Crystal record: ScU3Cu8Si8 (I4mm)

This crystal was built from UAu2Si2 (P4/nmm) by replacing Au by Cu, then replacing 25% of the U by Sc in an ordered pattern.

How was it computed?
The geometry is from PBEsol (420 eV cutoff) under symmetry constraints. Values from the machine-learned potential PET-OMat-S follow a separate relaxation.

Computing times, on virtual CPUs of a shared AMD EPYC server
Method | k-points | One run
PBEsol | 6×6×6 | 3.1 min on 12 CPUs
r2SCAN | 6×6×6 | 8.9 min on 2 CPUs
PET-OMat-S | n/a | under 1 s on 1 CPU
One run is the wall time to compute the 20-atom cell from scratch, at fixed geometry with those k-points, plus any analysis of its bands, orbitals and charges, which differs between methods.

In compounds of U, Np and Pu the orbital moment opposes the spin and is usually the larger, so a spin moment doesn't compare with a measured moment. Several 5f metals to which DFT gives moments, such as δ-Pu and UAl2, really have no magnetic order. Spin-orbit coupling is left out of the properties listed below, though it is strong in a 5f shell. PBEsol: Without a Hubbard U, the 5f levels lie too near the Fermi level, and PBEsol's volumes for magnetic 5f compounds are typically 4 to 5% below the measured ones. Bulk ScU3Cu8Si8 was computed with parallel spins. At its relaxed geometry under PBEsol, the lower of two antiparallel starts ends within 15 meV per magnetic atom, so the true order is left open.

Where are the atoms?
Tetragonal, I4mm (No. 107), with a = 5.590 Å, c = 19.206 Å
Si 8c (0.248, 0.248, 0.4995), 2a (0, 0, 0.1822), 2a (0, 0, 0.6838), 4b (0, 1/2, 0.3177)
Cu 8c (0.249, 0.249, 0.2511), 2a (0, 0, 0.0636), 2a (0, 0, 0.5658), 4b (0, 1/2, 0.4351)
Sc 2a (0, 0, 0.8716)
U 2a (0, 0, 0.3751), 4b (0, 1/2, 0.1250)

What does the calculation predict?
Property | Method and value
Formation energy (eV/atom) | PBEsol gives −0.302, PET-OMat-S gives −0.289
Spin moment per atom (μB) | PBEsol gives 0.31
Volume per atom (Å³) | PBEsol gives 15.01, PET-OMat-S gives 15.54
Bulk modulus (GPa) | PET-OMat-S gives 122

It has no band gap in PBEsol, and the states at the Fermi level are mainly U f.

What is known of its stability?
At 0 K, PET-OMat-S finds no imaginary vibration in a supercell of 80 atoms. Its PBEsol energy of mixing from UCu2Si2 and ScCu2Si2 in the P4/nmm structure is +7 meV/atom.